Crystal record: BaAg2SiTe2SSe (Cm)

BaAg2SiTe2SSe was derived from BaAg2SiS3Se (Cm) by replacing 66.7% of the S by Te in an ordered pattern.

Method
Our DFT code relaxed the cell in r2SCAN, with our DFT code's soft PAW datasets, plane waves to 500 eV, Gaussian smearing of 0.02 eV. That geometry also served for the hybrid HSE06 (our DFT code). A copy was also relaxed with PBEsol (our DFT code).

Computing times, on virtual CPUs of a shared AMD EPYC server
Method | k-points | One run
r2SCAN (our DFT code) | 5×5×6 | 2.5 min on 1 CPU
PBEsol (our DFT code) | 5×5×6 | 80 s on 1 CPU
r2SCAN+D3(BJ) (GPAW) | 5×5×6 | not given
HSE06 (our DFT code) | 3×3×3 | 78 s on 1 CPU
DD-RSH-CAM (VASP) | 3×3×3 | not given
One run is the wall time to compute the 8-atom cell from scratch, at fixed geometry with those k-points, plus any analysis of its bands, orbitals and charges, which differs between methods. One run of DD-RSH-CAM (VASP) leaves out the run for its permittivity.

A machine-learned potential finds that this structure, once disturbed, distorts and gains at least 7 meV per atom. Spin-orbit coupling is left out of the properties listed below, though the crystal holds Te. The formation energy's elemental references include the S8 molecule.

Structure
The crystal is monoclinic (Cm). Its primitive cell in POSCAR format:
BaAg2SiTe2SSe
1.0
4.2748 -5.3461 -0.0096
4.2748 5.3461 -0.0096
-4.2143 0 4.9984
Si S Te Se Ag Ba
1 1 2 1 2 1
Direct
0.9908 0.9908 0.5167
0.0309 0.0309 0.8716
0.9639 0.3489 0.506
0.3489 0.9639 0.506
0.6592 0.6592 0.1332
0.7787 0.2635 0.9995
0.2635 0.7787 0.9995
0.5045 0.5045 0.4988

Properties
Band gap (eV): r2SCAN gives 1.03, HSE06 gives 1.50, PBEsol gives 0.42
Formation energy (eV/atom): r2SCAN gives −0.801, PBEsol gives −0.648
Volume per atom (Å³): r2SCAN gives 28.50, PBEsol gives 27.07
Harmonic-mean electron mass (m_e): r2SCAN gives 0.189, PBEsol gives 0.158

In r2SCAN the gap is indirect; the valence edge is mainly Te p, Se p and Ag d.

Stability
At 0 K, r2SCAN finds a vibration that is very soft or unstable.